Relaxed structures: LaSb2O4Cl

In LaSb2O4Cl, a fraction x of the Cl atoms was replaced by Br. Every composition used one cell of 16 atoms with 2 of these sites, and the atoms and the lattice relaxed.

LaSb2O4Cl (P4/mmm), relaxed in HSE06 (VASP):
{"group": "P4/mmm", "cell": {"a": 3.842, "c": 8.969}, "sites": [["Cl", "1b", 0, 0, 0.5], ["La", "1a", 0, 0, 0], ["O", "4i", 0, 0.5, 0.1725], ["Sb", "2h", 0.5, 0.5, 0.285]]}

La2Sb4O8BrCl (I4/mmm), relaxed in PBEsol (VASP):
{"group": "I4/mmm", "cell": {"a": 5.44, "c": 17.873}, "sites": [["Br", "2a", 0, 0, 0], ["Cl", "2b", 0, 0, 0.5], ["La", "4e", 0, 0, 0.25], ["O", "16m", 0.2497, 0.2497, 0.3359], ["Sb", "8g", 0, 0.5, 0.1074]]}

LaSb2O4Br (P4/mmm), relaxed in HSE06 (VASP):
{"group": "P4/mmm", "cell": {"a": 3.861, "c": 9.228}, "sites": [["Br", "1b", 0, 0, 0.5], ["La", "1a", 0, 0, 0], ["O", "4i", 0, 0.5, 0.1671], ["Sb", "2h", 0.5, 0.5, 0.2757]]}

LaSb2O4Br (P4/mmm), relaxed in PBEsol (VASP):
{"group": "P4/mmm", "cell": {"a": 3.857, "c": 9.05}, "sites": [["Br", "1b", 0, 0, 0.5], ["La", "1a", 0, 0, 0], ["O", "4i", 0, 0.5, 0.1692], ["Sb", "2h", 0.5, 0.5, 0.281]]}

LaSb2O4Br (P4/mmm), relaxed in r2SCAN (VASP):
{"group": "P4/mmm", "cell": {"a": 3.871, "c": 9.248}, "sites": [["Br", "1b", 0, 0, 0.5], ["La", "1a", 0, 0, 0], ["O", "4i", 0, 0.5, 0.1674], ["Sb", "2h", 0.5, 0.5, 0.2758]]}
